Relaxed structures from a DFT study of Pt on C's site in SiC (F-43m)

They can include metastable forms, forms that only their symmetry keeps from distorting, and reference structures, such as a clean host or a free molecule. Many lattices were held, and may come from another functional.

A supercell with the defect (31 C, 1 Pt and 32 Si atoms, charge +2), relaxed in r2SCAN:
64
Lattice="0 8.7081 0 -8.7081 0 0 0 0 8.7081" pbc="T T T"
Si -4.337 0 -0.001
Si -2.194 2.178 -0.001
Si 0 4.372 -0.001
Si -6.53 6.515 -0.001
Pt -7.619 1.089 1.089
C -3.265 1.089 1.089
C -5.407 3.301 1.096
C -1.124 3.301 1.081
C -7.619 5.443 1.089
C -3.265 5.443 1.089
C -5.407 7.585 1.081
C -1.124 7.585 1.096
Si -2.194 0 2.178
Si -4.337 2.178 2.178
Si -6.53 4.372 2.178
Si -2.204 4.382 2.19
Si -4.326 6.504 2.19
Si 0 6.515 2.178
Si -0.196 2.374 2.373
Si -6.334 8.512 2.374
C -5.407 1.097 3.301
C -1.124 1.081 3.301
C -7.612 3.301 3.301
C -3.268 3.27 3.269
C -5.439 5.441 3.269
C -1.092 5.446 3.269
C -7.627 7.585 3.301
C -3.263 7.616 3.269
Si 0 0 4.371
Si -6.53 2.178 4.371
Si -2.204 2.19 4.382
Si -4.351 4.357 4.357
Si -0.013 4.382 4.382
Si -6.518 6.504 4.382
Si -2.18 6.529 4.357
Si -4.326 8.696 4.382
C -7.619 1.089 5.443
C -3.265 1.089 5.443
C -5.439 3.27 5.44
C -1.092 3.27 5.445
C -7.619 5.443 5.443
C -3.265 5.443 5.443
C -5.439 7.616 5.445
C -1.092 7.616 5.44
Si -6.53 0 6.514
Si -4.326 2.19 6.504
Si 0 2.178 6.514
Si -6.518 4.382 6.504
Si -2.18 4.357 6.528
Si -4.351 6.529 6.528
Si -0.013 6.504 6.503
Si -2.204 8.696 6.503
C -5.407 1.081 7.584
C -1.124 1.097 7.584
C -7.627 3.301 7.584
C -3.263 3.27 7.616
C -5.439 5.446 7.616
C -1.092 5.441 7.616
C -7.612 7.585 7.584
C -3.268 7.616 7.616
Si -6.334 2.374 8.512
Si -0.197 8.512 8.511
Si -4.326 4.382 8.695
Si -2.204 6.504 8.695

A supercell with the defect (107 C, 1 Pt and 108 Si atoms, charge +2), relaxed in r2SCAN:
216
Lattice="0 13.0622 0 -13.0622 0 0 0 0 13.0622" pbc="T T T"
Pt -11.977 1.085 1.092
C -7.614 1.088 1.089
C -3.271 1.088 1.089
C -9.758 3.305 1.094
C -5.443 3.268 1.089
C -1.129 3.306 1.082
C -11.974 5.448 1.089
C -7.604 5.458 1.092
C -3.281 5.458 1.084
C -9.794 7.62 1.089
C -5.443 7.619 1.088
C -1.091 7.62 1.089
C -11.974 9.791 1.089
C -7.604 9.781 1.084
C -3.281 9.781 1.092
C -9.756 11.933 1.082
C -1.129 11.934 1.094
C -5.443 11.971 1.089
Si -2.204 -0.001 2.178
Si -8.681 2.179 2.178
Si -4.362 2.181 2.18
Si -10.883 4.381 2.178
Si -6.525 4.36 2.18
Si -2.221 4.398 2.191
Si -8.702 6.537 2.18
Si -4.363 6.54 2.181
Si -0.003 6.539 2.18
Si -10.881 8.701 2.18
Si -6.522 8.699 2.181
Si -2.183 8.702 2.18
Si -8.665 10.842 2.191
Si -4.36 10.88 2.18
Si -0.001 10.858 2.178
Si -6.523 13.059 2.18
Si -0.202 2.381 2.379
Si -10.681 12.86 2.379
C -9.756 1.095 3.306
C -5.443 1.088 3.268
C -1.129 1.083 3.306
C -11.967 3.306 3.306
C -7.616 3.269 3.268
C -3.274 3.271 3.272
C -9.794 5.446 3.268
C -5.444 5.446 3.269
C -1.095 5.452 3.272
C -11.974 7.62 3.268
C -7.616 7.619 3.269
C -3.269 7.62 3.269
C -9.791 9.788 3.272
C -5.442 9.793 3.269
C -1.091 9.793 3.268
C -11.98 11.934 3.306
C -7.611 11.967 3.272
C -3.269 11.971 3.268
Si -0.001 -0.001 4.381
Si -10.883 2.179 4.381
Si -6.525 2.181 4.359
Si -2.22 2.19 4.397
Si -8.704 4.358 4.357
Si -4.363 4.363 4.363
Si -0.014 4.398 4.398
Si -10.881 6.537 4.359
Si -6.53 6.532 4.359
Si -2.186 6.54 4.363
Si -8.699 8.699 4.363
Si -4.355 8.707 4.359
Si -0.003 8.702 4.36
Si -10.873 10.842 4.397
Si -6.522 10.876 4.363
Si -2.181 10.882 4.358
Si -8.665 13.048 4.398
Si -4.36 13.059 4.36
C -11.974 1.088 5.448
C -9.794 3.268 5.446
C -5.443 3.268 5.446
C -7.619 5.443 5.443
C -3.269 5.446 5.446
C -9.794 7.619 5.446
C -5.443 7.619 5.444
C -1.092 7.62 5.446
C -7.617 9.793 5.446
C -3.266 9.796 5.443
C -5.442 11.971 5.446
C -1.091 11.971 5.446
C -7.604 1.093 5.458
C -3.281 1.085 5.458
C -1.095 3.271 5.451
C -11.969 5.458 5.458
C -11.978 9.781 5.458
C -9.791 11.967 5.451
Si -8.703 2.181 6.537
Si -4.362 2.181 6.539
Si -0.003 2.181 6.539
Si -10.881 4.36 6.537
Si -6.53 4.359 6.532
Si -2.186 4.363 6.54
Si -8.704 6.532 6.532
Si -4.357 6.534 6.534
Si -0.004 6.54 6.54
Si -10.881 8.7 6.539
Si -6.528 8.705 6.534
Si -2.182 8.707 6.532
Si -8.699 10.876 6.54
Si -4.355 10.881 6.532
Si -0.003 10.88 6.537
Si -10.881 13.059 6.539
Si -6.522 13.058 6.54
Si -2.183 13.059 6.537
C -9.794 1.088 7.62
C -5.443 1.089 7.62
C -1.091 1.088 7.62
C -11.974 3.268 7.62
C -7.616 3.268 7.619
C -3.269 3.268 7.62
C -9.794 5.446 7.619
C -5.443 5.444 7.62
C -1.092 5.446 7.621
C -11.973 7.619 7.62
C -7.618 7.62 7.62
C -3.267 7.619 7.62
C -9.794 9.793 7.62
C -5.443 9.795 7.62
C -1.092 9.793 7.619
C -11.974 11.971 7.62
C -7.616 11.971 7.621
C -3.269 11.971 7.619
Si -10.881 2.181 8.7
Si -6.523 2.181 8.7
Si -2.182 2.181 8.702
Si -8.699 4.363 8.699
Si -4.355 4.359 8.707
Si -0.003 4.36 8.702
Si -10.881 6.539 8.7
Si -6.528 6.534 8.705
Si -2.182 6.532 8.707
Si -8.704 8.707 8.707
Si -4.357 8.705 8.705
Si -0.004 8.699 8.699
Si -10.881 10.88 8.702
Si -6.53 10.881 8.707
Si -2.186 10.876 8.699
Si -8.702 13.059 8.702
Si -4.363 13.058 8.699
Si -0.003 13.059 8.7
C -11.974 1.088 9.791
C -7.604 1.085 9.781
C -3.281 1.093 9.781
C -9.791 3.272 9.788
C -5.442 3.268 9.793
C -1.091 3.269 9.793
C -7.617 5.446 9.794
C -3.266 5.443 9.796
C -11.977 5.458 9.781
C -9.794 7.62 9.793
C -5.443 7.62 9.795
C -1.092 7.619 9.793
C -11.969 9.781 9.781
C -7.619 9.796 9.796
C -3.269 9.793 9.794
C -9.794 11.971 9.793
C -5.444 11.971 9.793
C -1.095 11.967 9.788
Si -8.665 2.19 10.842
Si -10.872 4.397 10.842
Si -0.014 10.842 10.842
Si -2.221 13.048 10.842
Si -10.883 -0.001 10.858
Si -4.36 2.181 10.88
Si -0.001 2.179 10.858
Si -6.522 4.363 10.876
Si -2.18 4.358 10.881
Si -8.699 6.54 10.876
Si -4.355 6.532 10.881
Si -0.003 6.537 10.879
Si -10.881 8.702 10.88
Si -6.53 8.707 10.881
Si -2.186 8.699 10.876
Si -8.704 10.882 10.881
Si -4.363 10.876 10.876
Si -6.525 13.059 10.879
C -9.758 1.083 11.935
C -1.129 1.095 11.933
C -11.979 3.305 11.935
C -11.967 11.933 11.933
C -5.443 1.088 11.971
C -7.611 3.272 11.968
C -3.269 3.268 11.971
C -5.442 5.446 11.971
C -1.091 5.446 11.971
C -9.791 5.451 11.968
C -11.974 7.62 11.971
C -7.616 7.62 11.971
C -3.269 7.619 11.971
C -9.794 9.793 11.971
C -5.443 9.793 11.971
C -1.095 9.788 11.968
C -7.616 11.971 11.971
C -3.274 11.967 11.968
Si -10.686 2.376 12.863
Si -0.202 12.86 12.859
Si -8.665 4.397 13.049
Si -2.22 10.842 13.05
Si -8.681 -0.001 13.06
Si -6.523 2.181 13.058
Si -2.204 2.179 13.061
Si -4.36 4.36 13.058
Si -0.001 4.381 13.06
Si -10.881 6.539 13.058
Si -6.523 6.539 13.058
Si -2.182 6.537 13.058
Si -8.703 8.702 13.058
Si -4.362 8.7 13.058
Si -0.003 8.701 13.058
Si -10.883 10.858 13.061
Si -6.525 10.88 13.058
Si -4.362 13.059 13.058

A supercell with the defect (31 C, 1 Pt and 32 Si atoms, charge +2), relaxed in HSE06 with r2SCAN's correction to the forces for the k-mesh:
64
Lattice="0 8.6873 0 -8.6873 0 0 0 0 8.6873" pbc="T T T"
Pt -7.602 1.084 1.087
C -3.259 1.085 1.087
C -5.396 3.292 1.095
C -1.121 3.291 1.078
C -7.602 5.429 1.087
C -3.259 5.429 1.087
C -5.396 7.566 1.078
C -1.122 7.565 1.095
Si -2.188 0 2.171
Si -4.326 2.173 2.171
Si -6.514 4.361 2.171
Si -2.198 4.372 2.183
Si -4.315 6.489 2.183
Si 0 6.5 2.171
Si -0.198 2.372 2.37
Si -6.315 8.489 2.37
C -5.396 1.094 3.293
C -1.122 1.077 3.294
C -7.594 3.291 3.293
C -3.261 3.26 3.262
C -5.427 5.427 3.262
C -1.09 5.431 3.262
C -7.611 7.565 3.294
C -3.257 7.597 3.262
Si -4.34 4.348 4.346
Si -2.174 6.514 4.346
Si 0 0.001 4.36
Si -6.514 2.173 4.359
Si -2.199 2.185 4.37
Si -0.012 4.372 4.37
Si -6.502 6.489 4.371
Si -4.315 8.676 4.37
C -7.602 1.085 5.43
C -3.259 1.085 5.431
C -5.427 3.26 5.428
C -1.09 3.26 5.433
C -7.602 5.429 5.431
C -3.259 5.429 5.43
C -5.427 7.597 5.433
C -1.09 7.597 5.428
Si -6.514 0 6.498
Si -4.315 2.185 6.487
Si 0 2.173 6.498
Si -2.174 4.348 6.512
Si -6.502 4.372 6.487
Si -4.34 6.514 6.512
Si -0.012 6.489 6.487
Si -2.198 8.676 6.487
C -5.396 1.077 7.568
C -1.121 1.094 7.568
C -7.611 3.292 7.568
C -3.256 3.26 7.599
C -5.427 5.431 7.599
C -1.09 5.427 7.599
C -7.594 7.566 7.568
C -3.261 7.597 7.599
Si -6.316 2.372 8.488
Si -0.198 8.489 8.487
Si -4.326 0.001 8.686
Si -2.188 2.173 8.686
Si -4.315 4.372 8.674
Si 0 4.361 8.686
Si -6.514 6.5 8.686
Si -2.199 6.489 8.674

A supercell with the defect (31 C, 1 Pt and 32 Si atoms, charge +2), relaxed in PBEsol with r2SCAN's correction to the forces for the k-mesh:
64
Lattice="0 8.7165 0 -8.7165 0 0 0 0 8.7165" pbc="T T T"
Pt -7.627 1.089 1.09
C -3.269 1.089 1.09
C -5.413 3.304 1.1
C -1.126 3.304 1.08
C -7.628 5.447 1.09
C -3.27 5.447 1.091
C -5.413 7.59 1.08
C -1.127 7.59 1.101
Si -2.195 0.001 2.179
Si -4.34 2.18 2.178
Si -6.536 4.376 2.178
Si -2.206 4.387 2.192
Si -4.33 6.511 2.192
Si 0.001 6.522 2.179
Si -0.198 2.379 2.377
Si -6.338 8.518 2.377
C -5.413 1.099 3.305
C -1.127 1.078 3.306
C -7.618 3.304 3.305
C -3.272 3.271 3.273
C -5.445 5.445 3.273
C -1.094 5.449 3.273
C -7.638 7.59 3.306
C -3.268 7.623 3.273
Si 0.001 0.001 4.374
Si -6.536 2.18 4.374
Si -2.206 2.193 4.385
Si -4.354 4.362 4.36
Si -0.013 4.387 4.385
Si -6.523 6.511 4.385
Si -2.181 6.535 4.36
Si -4.33 8.704 4.385
C -7.628 1.089 5.449
C -3.27 1.089 5.449
C -5.445 3.271 5.447
C -7.628 5.447 5.449
C -3.27 5.447 5.449
C -1.094 7.623 5.447
C -1.094 3.271 5.451
C -5.445 7.623 5.451
Si -6.536 0.001 6.52
Si -4.33 2.194 6.509
Si 0.001 2.18 6.52
Si -6.523 4.387 6.509
Si -2.181 4.362 6.533
Si -4.354 6.535 6.533
Si -0.013 6.511 6.509
Si -2.206 8.704 6.509
C -5.413 1.079 7.592
C -1.126 1.099 7.592
C -7.638 3.304 7.592
C -3.267 3.271 7.624
C -5.445 5.449 7.624
C -1.094 5.445 7.625
C -7.618 7.59 7.592
C -3.272 7.623 7.625
Si -6.337 2.379 8.516
Si -0.198 8.518 8.517
Si -4.34 0.001 8.715
Si -2.195 2.18 8.715
Si -4.33 4.387 8.702
Si 0.001 4.376 8.715
Si -6.536 6.522 8.715
Si -2.206 6.511 8.702
